Relaxed structures: Mg2Sn2SbPAs2

In Mg2Sn2SbPAs2, every Sn atom was replaced by Si, Ge or Pb. Each began in the structure of Mg2Sn2SbPAs2, and the atoms and the lattice relaxed within its symmetry.

Mg2Sn2SbPAs2 (P1), relaxed in HSE06 (VASP):
16
Lattice="0.0002 -6.1548 0.0152 -6.1447 -0.0002 0.0275 0.0022 -0.0221 -12.0097" pbc="T T T"
Sn -3.828 -2.374 -11.984
P -5.262 -3.927 -10.572
As -2.288 -0.807 -10.577
Mg -0.781 -2.496 -9.244
Sn -3.793 -5.398 -9.096
As -2.307 -3.846 -7.586
Sb -5.427 -0.848 -7.554
Sn -0.862 -5.357 -5.986
Mg -3.934 -2.585 -5.983
As -5.49 -3.922 -4.363
Sb -2.51 -0.795 -4.423
Sn -0.83 -2.376 -2.878
Mg -3.956 -5.292 -2.718
P -2.315 -3.826 -1.389
As -5.429 -0.86 -1.388
Mg -0.763 -5.346 0.013

Mg2Sn2SbPAs2 (P1), relaxed in PBEsol (VASP):
16
Lattice="0.0005 -6.1517 0.0128 -6.1386 0.0001 0.0306 0.0083 -0.0268 -11.9936" pbc="T T T"
Sn -3.808 -2.371 -11.966
P -5.235 -3.94 -10.563
As -2.258 -0.805 -10.56
Mg -0.752 -2.51 -9.258
Sn -3.771 -5.402 -9.072
As -2.287 -3.821 -7.582
Sb -5.422 -0.859 -7.538
Sn -0.876 -5.366 -5.979
Mg -3.944 -2.618 -5.976
Sb -2.556 -0.793 -4.422
As -5.491 -3.938 -4.345
Sn -0.841 -2.361 -2.89
Mg -3.953 -5.275 -2.684
P -2.3 -3.82 -1.385
As -5.429 -0.857 -1.382
Mg -0.754 -5.331 0.009

Mg2Sn2SbPAs2 (P1), relaxed in r2SCAN (VASP):
16
Lattice="0.0002 -6.16 0.0144 -6.1496 -0.0002 0.027 0.001 -0.0238 -12.0372" pbc="T T T"
Sn -3.834 -2.376 -12.012
P -5.274 -3.933 -10.598
As -2.283 -0.81 -10.603
Mg -0.785 -2.502 -9.269
Sn -3.796 -5.405 -9.118
As -2.309 -3.842 -7.605
Sb -5.433 -0.859 -7.573
Sn -0.862 -5.362 -6.001
Mg -3.936 -2.593 -5.997
As -5.486 -3.927 -4.372
Sb -2.521 -0.796 -4.433
Sn -0.829 -2.377 -2.885
Mg -3.96 -5.294 -2.722
P -2.317 -3.835 -1.392
As -5.435 -0.852 -1.39
Mg -0.765 -5.349 0.012

Mg2Si2SbPAs2 (P1), relaxed in PBEsol (VASP):
16
Lattice="0.0002 -6.0169 0.0184 -6.0147 -0.0002 0.0366 0.0273 -0.0121 -10.6246" pbc="T T T"
Si -3.698 -2.338 -10.594
P -4.877 -3.845 -9.386
As -2.433 -0.77 -9.379
Mg -0.696 -2.414 -8.303
Si -3.663 -5.238 -8.067
As -2.216 -3.899 -6.745
Sb -5.295 -0.592 -6.704
Si -0.864 -5.216 -5.292
Mg -3.893 -2.534 -5.289
Sb -2.295 -0.765 -3.879
As -5.592 -3.846 -3.8
Si -0.833 -2.34 -2.506
Mg -3.898 -5.168 -2.264
P -2.238 -3.538 -1.175
As -5.312 -1.099 -1.186
Mg -0.718 -5.255 0.019

Mg2Si2SbPAs2 (P1), relaxed in r2SCAN (VASP):
16
Lattice="0.0001 -5.9902 0.0218 -5.987 -0.0003 0.0338 0.0213 -0.0067 -10.7859" pbc="T T T"
P -4.879 -3.807 -9.512
As -2.423 -0.77 -9.52
Mg -0.72 -2.397 -8.363
Si -3.659 -5.213 -8.203
As -2.229 -3.9 -6.834
Sb -5.266 -0.587 -6.801
Si -0.852 -5.181 -5.371
Mg -3.863 -2.503 -5.366
As -5.562 -3.81 -3.875
Sb -2.254 -0.77 -3.945
Si -0.82 -2.336 -2.529
Mg -3.88 -5.157 -2.364
P -2.245 -3.532 -1.207
As -5.28 -1.08 -1.212
Mg -0.721 -5.231 0.022
Si -3.714 -2.316 0.03

Mg2Ge2SbPAs2 (P1), relaxed in PBEsol (VASP):
16
Lattice="0.0005 -6.0398 0.0154 -6.0289 0.0001 0.0355 0.0223 -0.0191 -11.1155" pbc="T T T"
Ge -3.709 -2.34 -11.084
P -4.957 -3.865 -9.805
As -2.348 -0.786 -9.794
Mg -0.69 -2.445 -8.625
Ge -3.669 -5.274 -8.425
As -2.227 -3.859 -7.04
Sb -5.304 -0.655 -6.993
Ge -0.877 -5.255 -5.538
Mg -3.911 -2.574 -5.538
Sb -2.383 -0.78 -4.087
As -5.559 -3.867 -3.994
Ge -0.845 -2.329 -2.65
Mg -3.905 -5.178 -2.429
P -2.25 -3.617 -1.257
As -5.324 -1.021 -1.262
Mg -0.718 -5.253 0.011

Mg2Ge2SbPAs2 (P1), relaxed in r2SCAN (VASP):
16
Lattice="0.0004 -6.0291 0.0174 -6.0195 0 0.0309 0.0134 -0.0155 -11.2116" pbc="T T T"
Ge -3.723 -2.336 -11.183
P -4.982 -3.844 -9.88
As -2.362 -0.787 -9.884
Mg -0.728 -2.434 -8.664
Ge -3.687 -5.27 -8.51
As -2.249 -3.871 -7.096
Sb -5.304 -0.661 -7.057
Ge -0.862 -5.23 -5.587
Mg -3.884 -2.538 -5.583
Sb -2.338 -0.78 -4.12
As -5.532 -3.842 -4.046
Ge -0.824 -2.334 -2.66
Mg -3.895 -5.183 -2.493
P -2.26 -3.619 -1.278
As -5.311 -1.007 -1.276
Mg -0.729 -5.247 0.014

Mg2Pb2SbPAs2 (P1), relaxed in PBEsol (VASP):
16
Lattice="0.0016 -6.2244 0.0055 -6.169 0.0013 0.0382 0.0215 -0.0423 -12.3997" pbc="T T T"
Pb -3.803 -2.392 -12.367
P -5.304 -4.011 -10.917
As -2.156 -0.817 -10.903
Mg -0.737 -2.583 -9.586
Pb -3.769 -5.496 -9.354
As -2.269 -3.802 -7.837
Sb -5.452 -0.967 -7.773
Pb -0.884 -5.459 -6.178
Mg -3.946 -2.699 -6.182
Sb -2.7 -0.787 -4.584
As -5.44 -4.003 -4.492
Pb -0.858 -2.365 -3.037
Mg -3.968 -5.315 -2.749
P -2.297 -3.916 -1.443
As -5.469 -0.787 -1.434
Mg -0.755 -5.372 -0.003

Mg2Ge2SbPAs2 (P1), held on the lattice of Mg2Sn2SbPAs2, relaxed in HSE06 (VASP):
16
Lattice="0.0002 -6.1535 0.0152 -6.1435 -0.0002 0.0274 0.002 -0.0221 -12.0091" pbc="T T T"
Ge -3.82 -2.4 -11.985
P -5.103 -3.912 -10.573
As -2.446 -0.819 -10.582
Mg -0.772 -2.475 -9.215
Ge -3.79 -5.376 -9.134
As -2.323 -3.994 -7.586
Sb -5.413 -0.654 -7.561
Ge -0.869 -5.339 -5.988
Mg -3.948 -2.552 -5.983
As -5.654 -3.904 -4.365
Sb -2.328 -0.808 -4.415
Ge -0.84 -2.402 -2.836
Mg -3.967 -5.309 -2.748
P -2.326 -3.696 -1.384
As -5.415 -1.042 -1.384
Mg -0.754 -5.364 0.014

Mg2Ge2SbPAs2 (P1), held on the lattice of Mg2Sn2SbPAs2, relaxed in PBEsol (VASP):
16
Lattice="0.0003 -6.1517 0.0128 -6.1385 -0.0001 0.0306 0.0083 -0.0268 -11.9938" pbc="T T T"
Ge -3.8 -2.402 -11.968
P -5.082 -3.92 -10.564
As -2.421 -0.821 -10.567
Mg -0.747 -2.489 -9.22
Ge -3.771 -5.379 -9.12
As -2.311 -3.98 -7.582
Sb -5.406 -0.653 -7.548
Ge -0.878 -5.342 -5.981
Mg -3.958 -2.573 -5.977
As -5.657 -3.912 -4.351
Sb -2.353 -0.808 -4.411
Ge -0.849 -2.398 -2.837
Mg -3.969 -5.298 -2.725
P -2.319 -3.698 -1.379
As -5.412 -1.043 -1.378
Mg -0.743 -5.353 0.012

Mg2Ge2SbPAs2 (P1), held on the lattice of Mg2Sn2SbPAs2, relaxed in r2SCAN (VASP):
16
Lattice="0.0002 -6.16 0.0144 -6.1494 -0.0002 0.0269 0.0009 -0.0239 -12.0374" pbc="T T T"
Ge -3.825 -2.403 -12.014
P -5.114 -3.919 -10.601
As -2.441 -0.822 -10.609
Ge -3.792 -5.384 -9.157
Mg -0.775 -2.483 -9.241
As -2.326 -3.989 -7.607
Sb -5.42 -0.661 -7.58
Ge -0.87 -5.343 -6.003
Mg -3.953 -2.56 -5.998
As -5.652 -3.91 -4.374
Sb -2.338 -0.809 -4.425
Mg -3.972 -5.314 -2.751
Ge -0.838 -2.404 -2.843
P -2.329 -3.705 -1.387
As -5.421 -1.037 -1.386
Mg -0.756 -5.368 0.013
